Relaxed structures from a DFT study of interstitial N in AlF3 (R-3c)

They can include metastable forms and reference structures, such as a clean host or a free molecule. Learned potentials proposed many of the starting structures, and made any amorphous part.

A periodic cell (Al16F48N, charge -3), relaxed in r2SCAN:
65
Lattice="-4.884 -8.4593 0 -9.768 0 0 -4.884 -2.8198 -8.323" pbc="T T T"
Al -9.762 -11.22 -8.309
Al -7.354 -7 -8.298
Al -9.766 -2.819 -8.319
F -13.796 -7.357 -7.456
F -9.316 -9.826 -7.276
F -8.807 -7.322 -7.324
F -13.634 -3.816 -7.278
F -6.322 -3.131 -7.282
F -14.228 -9.921 -7.205
F -16.195 -8.063 -7.166
F -6.972 -5.593 -7.22
F -11.59 -5.503 -7.207
F -8.755 -3.843 -7.236
F -11.186 -3.035 -7.233
F -11.272 -8.239 -7.115
Al -14.634 -8.412 -6.319
Al -12.13 -4.239 -6.26
Al -9.853 -8.327 -6.241
Al -7.344 -4.18 -6.206
F -13.187 -8.736 -5.31
F -15.666 -9.462 -5.217
F -8.341 -8.733 -5.242
F -15.01 -7.002 -5.234
F -13.206 -5.273 -5.224
F -8.307 -5.258 -5.2
F -5.876 -4.516 -5.231
F -12.655 -2.775 -5.232
F -7.72 -2.739 -5.207
F -10.685 -9.532 -5.116
F -10.119 -6.931 -5.131
F -10.761 -4.422 -5.083
Al -12.195 -9.778 -4.204
Al -7.375 -9.822 -4.215
Al -14.625 -5.583 -4.194
Al -9.683 -5.431 -3.972
F -11.839 -8.318 -3.275
F -4.416 -4.118 -3.278
F -6.287 -5.994 -3.207
F -11.26 -2.384 -3.157
F -8.807 -1.423 -3.207
F -6.879 -8.45 -3.146
F -8.714 -6.82 -3.134
F -13.661 -6.612 -3.089
F -11.246 -5.963 -3.13
F -6.357 -2.328 -3.064
F -3.907 -1.685 -3.131
N -9.153 -4.19 -2.804
Al -9.727 -2.608 -2.243
Al -12.2 -7.013 -2.097
Al -7.284 -7.05 -2.109
Al -4.907 -2.839 -2.067
F -10.931 -7.804 -1.155
F -5.744 -3.998 -1.2
F -13.27 -8.062 -1.086
F -5.855 -7.369 -1.076
F -3.368 -3.16 -1.13
F -10.276 -1.249 -1.125
F -8.306 -8.114 -1.009
F -7.52 -5.698 -1.04
F -12.561 -5.64 -0.994
Al -8.831 -4.567 -1.043
F -9.908 -5.872 -0.851
F -8.465 -2.8 -0.864
F -5.17 -1.496 -0.931
F -10.793 -3.629 -0.832

A periodic cell (Al38F114N, charge -3), relaxed in r2SCAN:
153
Lattice="0 0 -12.4844 7.326 9.8692 4.1615 12.21 -1.4099 -4.1615" pbc="T T T"
F 12.704 -0.087 -15.585
Al 12.258 1.34 -14.585
F 6.198 0.369 -13.59
F 8.554 0.637 -13.572
F 13.718 0.958 -13.584
F 11.213 0.279 -13.507
F 12.061 2.678 -13.504
F 9.628 2.564 -13.317
Al 4.854 -0.019 -12.507
Al 9.776 -0.008 -12.471
F 10.65 3.873 -11.582
F 3.422 -0.333 -11.459
F 5.285 1.395 -11.453
F 5.839 3.875 -11.465
F 10.785 -1.082 -11.402
F 8.356 -0.371 -11.389
F 3.452 3.151 -11.441
F 15.658 3.867 -11.431
F 15.658 7.438 -11.397
F 18.102 8.108 -11.428
F 10.165 1.305 -11.319
F 13.161 2.891 -11.289
F 8.22 3.161 -11.307
F 12.823 5.718 -11.328
Al 12.211 -1.383 -10.373
Al 4.876 2.804 -10.402
Al 9.796 2.839 -10.45
Al 14.575 2.808 -10.418
Al 12.247 7.007 -10.441
Al 17.079 7.031 -10.387
F 11.779 0.029 -9.351
F 3.911 1.707 -9.356
F 6.323 2.475 -9.377
F 11.21 2.509 -9.357
F 4.478 4.206 -9.35
F 9.373 4.244 -9.363
F 16.08 5.948 -9.352
F 11.762 8.443 -9.357
F 2.045 -0.039 -9.329
F 6.919 0.01 -9.346
F 8.779 1.783 -9.318
F 14.238 4.223 -9.308
F 6.315 5.992 -9.297
F 11.197 6.007 -9.335
F 8.75 6.726 -9.338
F 13.731 1.676 -9.219
F 13.656 6.815 -9.248
F 16.749 8.337 -9.247
Al 2.464 1.407 -8.298
Al 7.345 1.434 -8.315
Al 12.214 1.443 -8.319
Al 4.848 5.627 -8.302
Al 9.785 5.639 -8.327
Al 14.624 5.647 -8.319
Al 7.323 9.851 -8.311
F 3.458 0.306 -7.279
F 1.023 1.069 -7.269
F 5.889 1.113 -7.29
F 10.778 1.088 -7.279
F 2.952 2.76 -7.252
F 7.742 2.843 -7.273
F 12.637 2.842 -7.275
F 5.909 4.584 -7.258
F 10.777 4.581 -7.271
F 8.348 5.308 -7.276
F 13.21 5.31 -7.252
F 5.279 7.048 -7.264
F 10.187 7.048 -7.27
F 8.331 8.76 -7.276
F 13.229 8.826 -7.283
F 13.166 0.33 -7.228
F 8.327 0.374 -7.247
F 15.646 4.598 -7.246
F 15.096 7.038 -7.241
Al 4.897 0.01 -6.252
Al 9.763 0.076 -6.178
Al 7.359 4.237 -6.203
Al 12.192 4.236 -6.206
Al 9.777 8.451 -6.236
Al 14.657 8.46 -6.231
F 6.322 -0.343 -5.251
F 11.262 8.155 -5.275
F 11.216 -0.348 -5.183
F 4.474 1.419 -5.206
F 14.234 1.417 -5.216
F 9.39 1.468 -5.168
F 11.214 3.142 -5.23
F 6.309 3.177 -5.194
F 3.864 3.901 -5.21
F 8.763 3.92 -5.165
F 13.647 3.902 -5.202
F 6.893 5.659 -5.197
F 11.784 5.683 -5.212
F 16.69 5.658 -5.174
F 8.772 7.393 -5.187
F 13.651 7.398 -5.214
F 6.344 8.099 -5.235
F 16.078 8.126 -5.163
F 18.527 7.419 -5.149
Al 4.862 2.848 -4.173
Al 14.655 2.835 -4.158
Al 7.311 7.073 -4.158
Al 12.219 7.074 -4.163
Al 17.078 7.075 -4.108
Al 9.879 2.983 -3.943
F 7.665 0.028 -3.212
F 10.845 1.573 -3.16
F 13.256 2.401 -3.171
F 15.145 4.262 -3.215
F 10.743 7.004 -3.174
F 12.685 8.522 -3.171
F 2.843 0.019 -3.122
F 5.855 1.806 -3.105
F 8.308 2.411 -3.145
F 3.433 2.482 -3.126
F 5.283 4.269 -3.141
F 8.277 6.046 -3.123
F 13.227 6.047 -3.135
F 5.864 6.745 -3.117
F 15.655 6.713 -3.093
F 7.723 8.494 -3.116
F 17.49 8.501 -3.083
N 10.415 4.232 -2.796
Al 9.814 5.799 -2.214
Al 2.414 1.416 -2.084
Al 7.319 1.403 -2.102
Al 4.87 5.658 -2.069
Al 14.618 5.59 -2.041
F 9.255 7.228 -1.157
F 3.864 4.544 -1.074
F 13.749 4.487 -1.144
F 16.15 5.314 -1.058
F 1.424 0.312 -1.041
F 3.822 1.072 -1.027
F 6.948 2.802 -1.015
Al 10.76 3.83 -1.029
F 6.263 5.278 -1.019
F 14.259 7.064 -1.034
F 11.21 8.835 -1.032
F 16.091 8.822 -1.014
F 8.749 9.61 -0.994
F 8.674 4.844 -0.863
F 11.038 5.613 -0.83
Al 7.318 4.221 0.036
Al 14.624 8.45 -0.004
Al 9.766 8.464 -0.001
F 7.639 5.622 1.143
F 5.882 7.421 1.084
F 10.756 7.435 1.06
F 8.322 8.106 1.054
F 13.198 8.214 1.052
Al 7.309 7.049 2.118
F 6.888 8.456 3.144

A periodic cell (Al16F48N, charge +1, atomic moments summing to 1.5 μB), relaxed in r2SCAN:
65
Lattice="-4.884 -8.4593 0 -9.768 0 0 -4.884 -2.8198 -8.323" pbc="T T T"
Al -9.654 -3.038 -8.2
F -13.674 -7.508 -7.354
F -9.387 -9.923 -7.301
F -16.119 -8.206 -7.339
F -11.222 -8.16 -7.296
F -8.79 -7.455 -7.33
F -11.837 -5.688 -7.294
F -13.663 -3.929 -7.308
F -11.204 -3.222 -7.348
F -6.369 -3.22 -7.337
F -14.245 -10.014 -7.232
F -6.891 -5.725 -7.232
F -8.757 -4.125 -7.239
Al -14.684 -8.499 -6.251
Al -9.794 -8.508 -6.264
Al -12.241 -4.281 -6.261
Al -7.298 -4.298 -6.22
F -15.133 -7.037 -5.312
F -10.78 -4.612 -5.251
F -7.776 -2.856 -5.254
F -10.806 -9.553 -5.202
F -15.684 -9.547 -5.209
F -13.253 -8.817 -5.204
F -8.36 -8.845 -5.231
F -10.196 -7.084 -5.242
F -13.238 -5.345 -5.201
F -8.301 -5.349 -5.151
F -5.86 -4.507 -5.225
F -12.638 -2.861 -5.248
Al -9.787 -5.69 -4.205
Al -4.957 -5.649 -4.233
Al -12.239 -1.457 -4.193
Al -7.354 -1.461 -4.194
F -13.85 -6.834 -3.22
F -11.315 -6.068 -3.219
F -6.394 -6.002 -3.215
F -11.224 -2.518 -3.159
F -8.776 -1.819 -3.165
F -3.904 -1.814 -3.164
F -11.841 -8.497 -3.104
F -6.947 -8.513 -3.136
F -8.814 -6.787 -3.124
F -9.435 -4.316 -3.106
F -4.492 -4.31 -3.11
F -6.341 -2.52 -3.148
Al -12.459 -7.06 -2.261
Al -7.317 -7.094 -2.129
Al -4.909 -2.86 -2.116
Al -9.8 -2.849 -2.112
F -5.878 -7.436 -1.103
F -9.99 -6.03 -1.079
F -12.657 -5.662 -1.14
F -7.659 -5.684 -1.086
F -8.38 -3.237 -1.068
F -10.17 -1.417 -1.093
F -5.32 -1.376 -1.096
F -8.352 -8.156 -1.006
F -13.194 -8.117 -1.047
N -10.643 -7.124 -1.042
F -5.906 -3.872 -1.032
F -10.861 -3.831 -1.043
F -3.501 -3.165 -1.031
Al -7.334 -4.271 -0.021
Al -2.488 -4.242 -0.005
Al -9.794 -0.043 -0.017

A periodic cell (Al16F48N, charge +3), relaxed in HSE06:
65
Lattice="-4.884 -8.4593 0 -9.768 0 0 -4.884 -2.8198 -8.323" pbc="T T T"
Al -12.211 -7.049 -8.28
Al -9.704 -11.158 -8.231
Al -17.022 -7.166 -8.232
Al -9.904 -2.824 -8.232
F -6.778 -5.631 -7.417
F -8.81 -4.003 -7.42
F -6.388 -3.057 -7.42
F -14.182 -9.967 -7.212
F -9.311 -9.796 -7.226
F -16.04 -8.188 -7.227
F -11.141 -8.05 -7.24
F -13.614 -7.478 -7.243
F -8.7 -7.3 -7.215
F -11.882 -5.624 -7.239
F -13.752 -3.884 -7.212
F -11.282 -3.166 -7.229
Al -14.615 -8.501 -6.188
Al -9.752 -8.405 -6.188
Al -12.265 -4.241 -6.189
F -15.646 -9.534 -5.164
F -10.824 -9.487 -5.158
F -8.339 -8.782 -5.166
F -15.014 -7.027 -5.162
F -8.092 -5.175 -5.199
F -10.791 -4.629 -5.16
F -6.117 -4.408 -5.196
F -7.77 -3.079 -5.192
F -12.644 -2.829 -5.168
F -13.215 -8.88 -5.119
F -10.121 -7.001 -5.121
F -13.294 -5.263 -5.118
N -7.325 -4.226 -4.586
Al -17.094 -9.869 -4.17
Al -12.158 -9.685 -3.989
Al -14.516 -5.781 -3.987
Al -9.959 -5.686 -3.988
F -6.291 -5.984 -3.153
F -9.363 -4.25 -3.151
F -6.915 -8.452 -3.11
F -11.188 -2.477 -3.113
F -6.327 -2.457 -3.149
F -3.878 -1.765 -3.114
F -11.672 -8.376 -2.983
F -13.628 -6.858 -2.982
F -8.777 -6.675 -3.032
F -11.336 -5.921 -2.985
F -4.483 -4.265 -3.029
F -8.723 -1.749 -3.031
Al -7.264 -7.042 -2.085
Al -9.794 -2.878 -2.083
Al -4.923 -2.77 -2.083
Al -12.21 -7.051 -1.908
F -5.781 -7.386 -1.097
F -10.83 -3.991 -1.096
F -5.364 -1.314 -1.097
F -8.121 -8.394 -0.959
F -7.671 -5.698 -0.994
F -5.88 -3.794 -0.99
F -8.426 -3.196 -0.993
F -3.321 -2.834 -0.961
F -10.539 -1.46 -0.961
F -13.16 -8.216 -0.94
F -10.723 -7.289 -0.942
F -12.745 -5.643 -0.941
Al -2.441 -1.413 -0.018

A periodic cell (Al16F48N, charge +2, net moment 1 μB), relaxed in HSE06:
65
Lattice="-4.884 -8.4593 0 -9.768 0 0 -4.884 -2.8198 -8.323" pbc="T T T"
Al -17.016 -7.196 -8.273
Al -12.212 -7.042 -8.289
Al -7.328 -4.256 -8.272
Al -9.705 -11.191 -8.213
Al -9.889 -2.813 -8.213
F -6.789 -5.679 -7.397
F -8.819 -4.002 -7.382
F -6.364 -3.102 -7.361
F -14.199 -9.903 -7.255
F -11.139 -8.042 -7.258
F -13.638 -7.425 -7.277
F -8.705 -7.346 -7.275
F -9.301 -9.82 -7.223
F -16.041 -8.195 -7.235
F -11.854 -5.617 -7.247
F -13.726 -3.908 -7.211
F -11.277 -3.153 -7.223
Al -14.6 -8.464 -6.179
Al -9.747 -8.417 -6.194
Al -12.242 -4.245 -6.182
F -15.623 -9.516 -5.15
F -10.784 -9.421 -5.163
F -8.301 -8.774 -5.185
F -15.093 -6.981 -5.189
F -10.059 -6.973 -5.168
F -10.778 -4.622 -5.161
F -12.636 -2.827 -5.173
F -7.988 -2.513 -5.228
F -13.218 -8.564 -5.081
F -13.267 -5.275 -5.123
F -8.083 -5.287 -5.141
F -6.077 -4.568 -5.114
N -7.272 -4.446 -4.44
Al -17.082 -9.867 -4.172
Al -12.276 -9.797 -4.166
Al -14.536 -5.757 -4.017
Al -9.898 -5.679 -4.017
F -6.351 -2.456 -3.16
F -6.914 -8.473 -3.082
F -6.228 -6.044 -3.053
F -9.361 -4.255 -3.137
F -11.214 -2.496 -3.112
F -3.879 -1.752 -3.124
F -11.744 -8.479 -3.033
F -13.624 -6.827 -3.012
F -8.751 -6.692 -3.017
F -11.284 -5.997 -3.036
F -4.477 -4.248 -3.038
F -8.806 -1.664 -2.953
Al -9.787 -2.861 -2.103
Al -4.966 -2.744 -2.123
Al -12.199 -7.134 -1.987
Al -7.262 -7.07 -2.045
F -10.815 -3.989 -1.107
F -5.347 -1.324 -1.072
F -5.799 -7.411 -1.042
F -10.722 -7.346 -0.986
F -12.686 -5.684 -0.995
F -7.679 -5.707 -0.979
F -5.885 -3.795 -1.006
F -8.415 -3.192 -1.004
F -8.117 -8.403 -0.918
F -13.179 -8.221 -0.943
F -3.312 -2.83 -0.947
F -10.56 -1.474 -0.928

A periodic cell (Al16F48N, net moment 1 μB), relaxed in HSE06:
65
Lattice="-4.884 -8.4593 0 -9.768 0 0 -4.884 -2.8198 -8.323" pbc="T T T"
F -13.573 -3.958 -7.399
F -14.22 -9.871 -7.284
F -9.312 -9.856 -7.297
F -16.048 -8.108 -7.289
F -11.155 -8.125 -7.326
F -13.601 -7.405 -7.268
F -8.722 -7.393 -7.281
F -11.722 -5.687 -7.302
F -6.89 -5.642 -7.291
F -8.705 -3.868 -7.295
F -11.152 -3.193 -7.283
F -6.247 -3.194 -7.257
Al -12.179 -4.306 -6.297
Al -14.635 -8.465 -6.24
Al -9.745 -8.44 -6.25
Al -7.303 -4.24 -6.241
F -15.665 -9.52 -5.209
F -10.819 -9.439 -5.229
F -13.232 -8.818 -5.184
F -8.341 -8.738 -5.155
F -15.06 -7.078 -5.18
F -10.179 -7.023 -5.224
F -13.225 -5.363 -5.248
F -8.348 -5.284 -5.22
F -5.934 -4.664 -5.175
F -10.78 -4.581 -5.195
N -12.716 -2.819 -5.202
F -7.693 -2.821 -5.202
F -4.298 -2.822 -5.201
Al -12.188 -9.863 -4.162
Al -14.628 -5.661 -4.152
Al -9.751 -5.637 -4.164
Al -7.296 -9.795 -4.105
F -11.778 -8.46 -3.113
F -6.836 -8.415 -3.1
F -13.607 -6.71 -3.121
F -8.718 -6.697 -3.135
F -11.165 -5.993 -3.114
F -6.27 -5.977 -3.076
F -9.336 -4.231 -3.121
F -4.429 -4.245 -3.105
F -11.153 -2.448 -3.12
F -6.248 -2.449 -3.146
F -8.707 -1.773 -3.11
F -3.807 -1.684 -3.003
Al -12.184 -7.049 -2.079
Al -7.305 -7.032 -2.064
Al -9.743 -2.819 -2.079
Al -4.852 -2.817 -2.075
F -13.212 -8.1 -1.055
F -8.327 -8.107 -1.05
F -5.897 -3.892 -1.08
F -10.171 -1.396 -1.063
F -10.763 -7.405 -1.036
F -5.897 -7.389 -1
F -12.591 -5.641 -1.039
F -7.756 -5.641 -1.04
F -10.761 -3.877 -1.043
F -8.327 -3.175 -1.03
F -3.445 -3.18 -1.024
F -5.289 -1.426 -1.016
Al -12.183 -4.232 -0.001
Al -7.304 -4.25 -0.016
Al -9.736 -0.005 -0.004
Al -4.859 -0.004 -0.002

A periodic cell (Al16F48N, charge -1), relaxed in HSE06:
65
Lattice="-4.884 -8.4593 0 -9.768 0 0 -4.884 -2.8198 -8.323" pbc="T T T"
Al -12.161 -7.037 -8.319
Al -14.589 -2.821 -8.297
F -13.585 -3.981 -7.414
F -14.201 -9.872 -7.282
F -9.318 -9.824 -7.32
F -16.036 -8.105 -7.287
F -11.131 -8.092 -7.308
F -13.594 -7.42 -7.284
F -8.708 -7.375 -7.291
F -11.755 -5.651 -7.278
F -6.867 -5.636 -7.298
F -8.675 -3.871 -7.301
F -11.117 -3.215 -7.334
F -6.248 -3.181 -7.262
Al -14.622 -8.468 -6.23
Al -9.711 -8.441 -6.235
Al -12.203 -4.207 -6.227
Al -7.28 -4.234 -6.24
F -13.212 -5.419 -5.253
F -15.598 -9.5 -5.177
F -10.816 -9.412 -5.225
F -13.198 -8.804 -5.186
F -15.044 -7.074 -5.186
F -10.169 -7.014 -5.219
F -8.318 -5.289 -5.221
F -5.936 -4.683 -5.175
F -10.714 -4.588 -5.229
N -12.669 -2.805 -5.211
F -7.681 -2.815 -5.203
F -4.361 -2.83 -5.193
F -8.33 -8.661 -5.147
Al -12.163 -9.858 -4.163
Al -14.593 -5.646 -4.166
Al -9.74 -5.622 -4.175
Al -12.205 -1.415 -4.177
F -11.755 -8.455 -3.106
F -6.868 -8.437 -3.125
F -13.591 -6.718 -3.114
F -8.711 -6.666 -3.119
F -11.156 -5.98 -3.118
F -6.244 -5.998 -3.093
F -4.431 -4.269 -3.075
F -9.322 -4.216 -3.125
F -6.251 -2.454 -3.139
F -11.12 -2.409 -3.069
F -8.678 -1.757 -3.104
F -3.818 -1.652 -2.992
Al -7.278 -7.051 -2.085
Al -12.165 -7.043 -2.079
Al -9.729 -2.802 -2.078
Al -4.822 -2.808 -2.104
F -10.732 -7.386 -1.05
F -5.869 -3.854 -1.057
F -13.182 -8.09 -1.044
F -8.307 -8.092 -1.04
F -5.869 -7.415 -1.02
F -12.571 -5.634 -1.041
F -7.685 -5.635 -1.038
F -10.733 -3.88 -1.031
F -8.309 -3.178 -1.041
F -3.414 -3.175 -1.034
F -10.139 -1.39 -1.047
F -5.258 -1.419 -1.033
Al -12.165 -4.226 -0.003
Al -4.844 -0.006 -0.005

A periodic cell (Al16F48N, charge -2, net moment 1 μB), relaxed in HSE06:
65
Lattice="-4.884 -8.4593 0 -9.768 0 0 -4.884 -2.8198 -8.323" pbc="T T T"
F -7.004 -5.525 -7.475
F -14.328 -9.777 -7.399
F -9.324 -9.814 -7.36
F -13.635 -4.016 -7.443
F -11.162 -3.18 -7.404
F -11.143 -8.084 -7.291
F -13.574 -7.38 -7.306
F -8.743 -7.366 -7.347
F -11.773 -5.622 -7.288
F -6.242 -3.122 -7.273
F -16.037 -7.919 -7.208
F -8.69 -3.693 -7.18
Al -7.258 -4.239 -6.269
Al -14.602 -8.412 -6.23
Al -9.695 -8.446 -6.247
Al -12.217 -4.138 -6.242
F -5.881 -4.982 -5.517
N -12.713 -2.673 -5.369
F -13.117 -8.954 -5.346
F -8.318 -5.303 -5.253
F -10.695 -4.587 -5.279
F -15.594 -9.461 -5.209
F -10.688 -9.519 -5.197
F -8.284 -8.554 -5.186
F -10.188 -7.027 -5.219
F -14.85 -7.101 -5.099
F -13.137 -5.283 -5.144
F -7.518 -2.92 -5.071
Al -17.105 -9.859 -4.233
Al -12.132 -9.857 -4.151
Al -9.749 -5.61 -4.205
Al -4.787 -5.443 -4.086
F -5.135 -3.558 -3.996
F -11.76 -8.346 -3.278
F -9.32 -4.185 -3.175
F -8.763 -1.702 -3.189
F -6.876 -8.413 -3.15
F -13.608 -6.835 -3.131
F -8.716 -6.636 -3.128
F -11.165 -5.92 -3.129
F -6.274 -5.914 -3.145
F -11.166 -2.418 -3.094
F -3.826 -1.658 -3.06
F -6.424 -2.168 -2.803
F -4.089 -4.686 -2.56
Al -4.807 -2.941 -2.272
Al -12.18 -7.044 -2.13
Al -7.258 -7.02 -2.118
Al -9.747 -2.777 -2.124
F -10.703 -7.487 -1.199
F -13.153 -8.137 -1.064
F -5.832 -7.383 -1.073
F -7.671 -5.614 -1.054
F -10.724 -3.88 -1.076
F -5.881 -3.859 -1.089
F -8.327 -3.16 -1.081
F -3.379 -3.139 -1.09
F -10.171 -1.37 -1.09
F -8.259 -8.055 -1.037
F -5.091 -1.478 -0.966
F -12.431 -5.743 -0.916
Al -9.724 -8.469 -0.052
Al -12.184 -4.198 -0.054
Al -14.582 -8.458 -0.01
Al -7.269 -4.182 -0.017

A periodic cell (Al16F48N, charge -3), relaxed in HSE06:
65
Lattice="-4.884 -8.4593 0 -9.768 0 0 -4.884 -2.8198 -8.323" pbc="T T T"
Al -9.853 -11.254 -8.314
F -16.008 -7.996 -7.514
F -8.701 -7.493 -7.489
F -14.237 -9.85 -7.36
F -11.206 -8.086 -7.356
F -11.21 -3.181 -7.376
F -13.612 -7.426 -7.323
F -11.806 -5.658 -7.272
F -13.704 -3.906 -7.31
F -8.774 -3.851 -7.32
F -6.99 -5.627 -7.207
F -9.47 -9.915 -7.099
F -6.321 -2.951 -6.974
Al -14.709 -8.433 -6.343
Al -9.809 -8.412 -6.298
Al -12.236 -4.228 -6.293
Al -7.355 -4.163 -6.239
F -15.809 -9.543 -5.541
F -10.128 -6.934 -5.402
F -12.724 -2.772 -5.375
F -8.412 -8.719 -5.252
F -15.094 -7.008 -5.305
F -8.341 -5.263 -5.255
F -10.819 -4.566 -5.25
F -13.342 -8.771 -5.226
F -13.263 -5.276 -5.213
F -5.93 -4.561 -5.197
F -7.841 -2.802 -5.198
F -10.947 -9.311 -5.1
Al -7.379 -9.81 -4.231
Al -9.728 -5.651 -4.167
Al -4.929 -5.645 -4.186
Al -7.529 -1.409 -4.124
F -11.439 -2.751 -3.362
F -9.073 -1.881 -3.412
F -8.713 -6.872 -3.264
F -11.222 -6.239 -3.344
F -4.079 -1.767 -3.296
F -6.33 -5.961 -3.176
F -4.524 -4.212 -3.162
F -13.684 -6.661 -3.111
F -9.371 -4.444 -3.098
F -6.46 -2.474 -3.133
N -6.592 -8.753 -3.031
F -12.09 -8.544 -2.946
Al -7.214 -7.281 -2.228
Al -4.966 -2.782 -2.161
Al -10.529 -1.648 -2.241
Al -12.229 -6.96 -2.07
F -12.382 -5.302 -1.39
F -9.155 -0.851 -1.404
F -10.727 -7.343 -1.139
F -7.711 -5.705 -1.137
F -5.823 -3.898 -1.069
F -10.791 -3.413 -1.105
F -8.199 -3.135 -1.06
F -3.527 -3.008 -1.088
F -5.363 -1.364 -1.116
F -8.371 -8.1 -1.046
F -5.859 -7.216 -0.925
F -13.101 -7.453 -0.657
F -1.392 -1.187 -0.584
Al -7.367 -4.25 -0.153
Al -12.127 -4.034 -0.169
Al -9.778 -8.433 -0.068

A periodic cell (Al16F48N, charge +3), relaxed in DD-RSH-CAM:
65
Lattice="-4.884 -8.4593 0 -9.768 0 0 -4.884 -2.8198 -8.323" pbc="T T T"
Al -12.211 -7.049 -8.282
Al -9.728 -11.149 -8.235
Al -17.002 -7.15 -8.235
Al -9.899 -2.849 -8.237
F -6.824 -5.616 -7.456
F -8.777 -3.972 -7.457
F -6.378 -3.103 -7.457
F -14.282 -9.992 -7.203
F -9.446 -9.776 -7.242
F -15.955 -8.083 -7.243
F -11.073 -7.919 -7.234
F -13.533 -7.603 -7.236
F -8.629 -7.373 -7.207
F -12.029 -5.63 -7.233
F -13.723 -3.785 -7.205
F -11.231 -3.294 -7.246
Al -14.603 -8.513 -6.186
Al -9.747 -8.389 -6.186
Al -12.282 -4.245 -6.187
F -15.71 -9.429 -5.178
F -8.397 -8.889 -5.18
F -14.879 -7.037 -5.151
F -8.131 -5.096 -5.174
F -6.168 -4.483 -5.171
F -7.681 -3.088 -5.168
F -12.521 -2.825 -5.184
F -10.884 -9.365 -5.148
F -13.276 -9.001 -5.102
F -9.985 -6.994 -5.103
F -13.368 -5.147 -5.099
F -10.867 -4.742 -5.15
N -7.326 -4.225 -4.587
Al -17.094 -9.87 -4.177
Al -12.165 -9.685 -3.978
Al -14.514 -5.773 -3.977
Al -9.953 -5.692 -3.978
F -6.265 -6.071 -3.181
F -9.451 -4.231 -3.178
F -6.265 -2.39 -3.177
F -7.028 -8.447 -3.127
F -11.128 -2.384 -3.13
F -3.826 -1.865 -3.131
F -11.783 -8.388 -2.955
F -13.582 -6.754 -2.956
F -8.739 -6.584 -3
F -11.269 -6.012 -2.958
F -4.581 -4.277 -2.996
F -8.661 -1.829 -2.998
Al -7.259 -7.048 -2.09
Al -9.802 -2.88 -2.09
Al -4.92 -2.762 -2.09
Al -12.21 -7.051 -1.888
F -5.808 -7.462 -1.133
F -10.884 -3.93 -1.132
F -5.285 -1.298 -1.134
F -8.107 -8.376 -0.95
F -7.546 -5.701 -0.992
F -5.94 -3.683 -0.988
F -8.491 -3.301 -0.991
F -3.342 -2.829 -0.952
F -10.534 -1.483 -0.952
F -13.209 -8.135 -0.921
F -10.77 -7.372 -0.923
F -12.65 -5.642 -0.923
Al -2.442 -1.411 -0.057

A periodic cell (Al16F48N, charge +2, net moment 1 μB), relaxed in DD-RSH-CAM:
65
Lattice="-4.884 -8.4593 0 -9.768 0 0 -4.884 -2.8198 -8.323" pbc="T T T"
Al -16.998 -7.187 -8.275
Al -12.209 -7.043 -8.296
Al -7.329 -4.265 -8.314
Al -9.725 -11.177 -8.217
Al -9.873 -2.838 -8.219
F -6.829 -5.671 -7.432
F -8.784 -3.977 -7.423
F -6.35 -3.156 -7.414
F -15.967 -8.111 -7.255
F -11.07 -7.916 -7.259
F -13.56 -7.553 -7.275
F -8.636 -7.417 -7.273
F -14.289 -9.944 -7.222
F -9.433 -9.798 -7.237
F -12 -5.624 -7.244
F -13.697 -3.808 -7.21
F -11.22 -3.28 -7.242
Al -14.595 -8.472 -6.176
Al -9.742 -8.397 -6.196
Al -12.259 -4.246 -6.187
F -15.68 -9.415 -5.152
F -10.839 -9.278 -5.152
F -8.355 -8.874 -5.202
F -14.988 -6.953 -5.214
F -9.916 -6.957 -5.166
F -10.859 -4.732 -5.154
F -12.518 -2.82 -5.195
F -7.859 -2.518 -5.211
F -13.343 -5.155 -5.112
F -8.142 -5.154 -5.102
F -13.287 -8.643 -5.041
F -6.166 -4.595 -5.033
N -7.295 -4.484 -4.336
Al -17.086 -9.87 -4.18
Al -12.265 -9.79 -4.153
Al -14.53 -5.756 -4.01
Al -9.899 -5.685 -4.015
F -9.473 -4.245 -3.154
F -6.289 -2.385 -3.179
F -7.035 -8.477 -3.094
F -6.186 -6.157 -3.086
F -11.167 -2.412 -3.124
F -3.835 -1.858 -3.147
F -11.838 -8.492 -2.996
F -13.559 -6.741 -3.015
F -8.704 -6.599 -3
F -11.216 -6.099 -3.02
F -4.577 -4.269 -3.004
F -8.752 -1.76 -2.942
Al -7.256 -7.077 -2.053
Al -9.799 -2.866 -2.107
Al -4.964 -2.739 -2.13
Al -12.197 -7.136 -1.967
F -5.827 -7.492 -1.077
F -10.864 -3.934 -1.13
F -5.261 -1.311 -1.109
F -10.765 -7.422 -0.959
F -12.594 -5.684 -0.987
F -7.553 -5.708 -0.986
F -5.941 -3.688 -1.005
F -8.479 -3.297 -1.004
F -8.107 -8.372 -0.916
F -13.227 -8.14 -0.932
F -3.315 -2.827 -0.948
F -10.558 -1.501 -0.927
